Relaxed structures: HfPtNi4

Shear strain was applied to HfPtNi4 between [001] and [110]. The strain is the decrease of the right angle between them, in hundredths of a radian. Only the atoms relaxed in the strained cells.

HfPtNi4 (F-43m), relaxed in r2SCAN (VASP):
{"group": "F-43m", "cell": {"a": 6.694}, "sites": [["Hf", "4a", 0, 0, 0], ["Ni", "16e", 0.1242, 0.1242, 0.6242], ["Pt", "4c", 0.25, 0.25, 0.25]]}

HfPtNi4 (F-43m), +1.12% shear strain between [001] and [110], relaxed in r2SCAN (VASP):
{"group": "Cm", "cell": {"a": 8.155, "b": 4.733, "c": 4.734, "beta": 124.84}, "sites": [["Hf", "2a", 0, 0, 0.0001], ["Ni", "2a", 0.3757, 0, 0.6242], ["Ni", "2a", 0.3758, 0, 0.1274], ["Ni", "4b", 0.1242, 0.2516, 0.6241], ["Pt", "2a", 0.25, 0.5, 0.2502]]}

HfPtNi4 (F-43m), +1.12% shear strain between [001] and [110], relaxed in PBEsol (VASP):
{"group": "Cm", "cell": {"a": 8.122, "b": 4.714, "c": 4.714, "beta": 124.84}, "sites": [["Hf", "2a", 0, 0, 0.0001], ["Ni", "2a", 0.3757, 0, 0.6242], ["Ni", "2a", 0.3758, 0, 0.1273], ["Ni", "4b", 0.1243, 0.2515, 0.6241], ["Pt", "2a", 0.25, 0.5, 0.2502]]}

HfPtNi4 (F-43m), +2.25% shear strain between [001] and [110], relaxed in r2SCAN (VASP):
{"group": "Cm", "cell": {"a": 8.112, "b": 4.733, "c": 4.734, "beta": 124.4}, "sites": [["Hf", "2a", 0, 0, 0.0001], ["Ni", "2a", 0.3757, 0, 0.6241], ["Ni", "2a", 0.3759, 0, 0.1275], ["Ni", "4b", 0.1242, 0.2516, 0.6239], ["Pt", "2a", 0.25, 0.5, 0.2504]]}

HfPtNi4 (F-43m), +2.25% shear strain between [001] and [110], relaxed in PBEsol (VASP):
{"group": "Cm", "cell": {"a": 8.079, "b": 4.714, "c": 4.715, "beta": 124.4}, "sites": [["Hf", "2a", 0, 0, 0.0002], ["Ni", "2a", 0.3756, 0, 0.6241], ["Ni", "2a", 0.3759, 0, 0.1274], ["Ni", "4b", 0.1242, 0.2515, 0.6239], ["Pt", "2a", 0.25, 0.5, 0.2505]]}

HfPtNi4 (F-43m), +3.38% shear strain between [001] and [110], relaxed in r2SCAN (VASP):
{"group": "Cm", "cell": {"a": 8.068, "b": 4.733, "c": 4.734, "beta": 123.97}, "sites": [["Hf", "2a", 0, 0, 0.0002], ["Ni", "2a", 0.3755, 0, 0.624], ["Ni", "2a", 0.376, 0, 0.1276], ["Ni", "4b", 0.1242, 0.2516, 0.6238], ["Pt", "2a", 0.2501, 0.5, 0.2506]]}

HfPtNi4 (F-43m), +3.38% shear strain between [001] and [110], relaxed in PBEsol (VASP):
{"group": "Cm", "cell": {"a": 8.036, "b": 4.714, "c": 4.715, "beta": 123.97}, "sites": [["Hf", "2a", 0.5, 0.5, 0.0003], ["Ni", "2a", 0.3755, 0, 0.624], ["Ni", "2a", 0.3759, 0, 0.1274], ["Ni", "4b", 0.1242, 0.2515, 0.6238], ["Pt", "2a", 0.2501, 0.5, 0.2507]]}
